Relaxed structures: Ba3CaTa4Ir4

A uniaxial stress strained Ba3CaTa4Ir4 along [100]. Positive strain is tensile. Indices refer to the conventional cell of the ordered crystal (I4mm). On the tetragonal axes of the simpler crystal in which Ba and Ca aren't told apart, [100] is of the type <110>. The atoms and the rest of the lattice relaxed, so that the only stress is the imposed one.

Ba3CaTa4Ir4 (I4mm), +0.8% uniaxial strain along [100], relaxed in r2SCAN (VASP):
{"group": "Imm2", "cell": {"a": 6.395, "b": 6.461, "c": 15.551}, "sites": [["Ba", "2a", 0, 0, 0.0708], ["Ba", "2a", 0, 0, 0.5709], ["Ba", "2b", 0, 0.5, 0.9308], ["Ca", "2b", 0, 0.5, 0.4075], ["Ir", "2a", 0, 0, 0.3304], ["Ir", "2a", 0, 0, 0.8304], ["Ir", "2b", 0, 0.5, 0.1768], ["Ir", "2b", 0, 0.5, 0.6722], ["Ta", "8e", 0.2495, 0.2505, 0.7525]]}

Ba3CaTa4Ir4 (I4mm), +0.8% uniaxial strain along [100], relaxed in PBEsol (VASP):
{"group": "Imm2", "cell": {"a": 6.367, "b": 6.433, "c": 14.974}, "sites": [["Ba", "2a", 0, 0, 0.0688], ["Ba", "2a", 0, 0, 0.5687], ["Ba", "2b", 0, 0.5, 0.4335], ["Ca", "2b", 0, 0.5, 0.912], ["Ir", "2a", 0, 0, 0.3325], ["Ir", "2a", 0, 0, 0.8325], ["Ir", "2b", 0, 0.5, 0.1687], ["Ir", "2b", 0, 0.5, 0.6745], ["Ta", "8e", 0.2491, 0.2509, 0.2522]]}

Ba3CaTa4Ir4 (I4mm), +1.6% uniaxial strain along [100], relaxed in r2SCAN (VASP):
{"group": "Imm2", "cell": {"a": 6.38, "b": 6.513, "c": 15.468}, "sites": [["Ba", "2a", 0, 0, 0.0703], ["Ba", "2a", 0, 0, 0.5707], ["Ba", "2b", 0, 0.5, 0.9312], ["Ca", "2b", 0, 0.5, 0.4079], ["Ir", "2a", 0, 0, 0.3304], ["Ir", "2a", 0, 0, 0.8305], ["Ir", "2b", 0, 0.5, 0.1769], ["Ir", "2b", 0, 0.5, 0.6721], ["Ta", "8e", 0.2494, 0.2505, 0.7525]]}

Ba3CaTa4Ir4 (I4mm), +1.6% uniaxial strain along [100], relaxed in PBEsol (VASP):
{"group": "Imm2", "cell": {"a": 6.353, "b": 6.484, "c": 14.903}, "sites": [["Ba", "2a", 0, 0, 0.0684], ["Ba", "2a", 0, 0, 0.5687], ["Ba", "2b", 0, 0.5, 0.9336], ["Ca", "2b", 0, 0.5, 0.4123], ["Ir", "2a", 0, 0, 0.3324], ["Ir", "2a", 0, 0, 0.8324], ["Ir", "2b", 0, 0.5, 0.1746], ["Ir", "2b", 0, 0.5, 0.6687], ["Ta", "8e", 0.2491, 0.2509, 0.7522]]}

Ba3CaTa4Ir4 (I4mm), +2.4% uniaxial strain along [100], relaxed in r2SCAN (VASP):
{"group": "Imm2", "cell": {"a": 6.365, "b": 6.564, "c": 15.388}, "sites": [["Ba", "2a", 0, 0, 0.0699], ["Ba", "2a", 0, 0, 0.5704], ["Ba", "2b", 0, 0.5, 0.9315], ["Ca", "2b", 0, 0.5, 0.4083], ["Ir", "2a", 0, 0, 0.3303], ["Ir", "2a", 0, 0, 0.8305], ["Ir", "2b", 0, 0.5, 0.1769], ["Ir", "2b", 0, 0.5, 0.672], ["Ta", "8e", 0.2494, 0.2505, 0.7525]]}

Ba3CaTa4Ir4 (I4mm), +2.4% uniaxial strain along [100], relaxed in PBEsol (VASP):
{"group": "Imm2", "cell": {"a": 6.339, "b": 6.535, "c": 14.832}, "sites": [["Ba", "2a", 0, 0, 0.0681], ["Ba", "2a", 0, 0, 0.5686], ["Ba", "2b", 0, 0.5, 0.9338], ["Ca", "2b", 0, 0.5, 0.4127], ["Ir", "2a", 0, 0, 0.3322], ["Ir", "2a", 0, 0, 0.8323], ["Ir", "2b", 0, 0.5, 0.1747], ["Ir", "2b", 0, 0.5, 0.6686], ["Ta", "8e", 0.2491, 0.2509, 0.7522]]}

Ba3CaTa4Ir4 (I4mm), +2.4% uniaxial strain along [100], other dimensions held, relaxed in r2SCAN (VASP):
{"group": "Imm2", "cell": {"a": 6.41, "b": 6.564, "c": 15.641}, "sites": [["Ba", "2a", 0, 0, 0.0724], ["Ba", "2a", 0, 0, 0.5728], ["Ba", "2b", 0, 0.5, 0.9287], ["Ca", "2b", 0, 0.5, 0.4054], ["Ir", "2a", 0, 0, 0.3289], ["Ir", "2a", 0, 0, 0.8291], ["Ir", "2b", 0, 0.5, 0.1783], ["Ir", "2b", 0, 0.5, 0.6741], ["Ta", "8e", 0.2496, 0.2503, 0.7526]]}

Ba3CaTa4Ir4 (I4mm), +2.4% uniaxial strain along [100], other dimensions held, relaxed in PBEsol (VASP):
{"group": "Imm2", "cell": {"a": 6.382, "b": 6.535, "c": 15.047}, "sites": [["Ba", "2a", 0, 0, 0.0701], ["Ba", "2a", 0, 0, 0.5705], ["Ba", "2b", 0, 0.5, 0.9316], ["Ca", "2b", 0, 0.5, 0.4101], ["Ir", "2a", 0, 0, 0.331], ["Ir", "2a", 0, 0, 0.8311], ["Ir", "2b", 0, 0.5, 0.1759], ["Ir", "2b", 0, 0.5, 0.6706], ["Ta", "8e", 0.2492, 0.2508, 0.7523]]}
